Relaxed structures: LiTaO3

Hydrostatic pressure was applied to LiTaO3. The atoms and the lattice relaxed at each pressure.

LiTaO3 (R-3c), at 4 GPa, relaxed in PBEsol (Quantum ESPRESSO):
{"group": "R-3c", "cell": {"a": 5.142, "c": 13.566}, "sites": [["Li", "6a", 0, 0, 0.25], ["O", "18e", 0, 0.3748, 0.25], ["Ta", "6b", 0, 0, 0]]}

LiTaO3 (R-3c), at 8 GPa, relaxed in PBEsol (Quantum ESPRESSO):
{"group": "R-3c", "cell": {"a": 5.106, "c": 13.468}, "sites": [["Li", "6a", 0, 0, 0.25], ["O", "18e", 0, 0.3712, 0.75], ["Ta", "6b", 0, 0, 0]]}

LiTaO3 (R-3c), at 12 GPa, relaxed in PBEsol (Quantum ESPRESSO):
{"group": "R-3c", "cell": {"a": 5.075, "c": 13.373}, "sites": [["Li", "6a", 0, 0, 0.25], ["O", "18e", 0, 0.3681, 0.75], ["Ta", "6b", 0, 0, 0]]}

LiTaO3 (R-3c), at 16 GPa, relaxed in PBEsol (Quantum ESPRESSO):
{"group": "R-3c", "cell": {"a": 5.047, "c": 13.281}, "sites": [["Li", "6a", 0, 0, 0.25], ["O", "18e", 0, 0.3654, 0.25], ["Ta", "6b", 0, 0, 0]]}
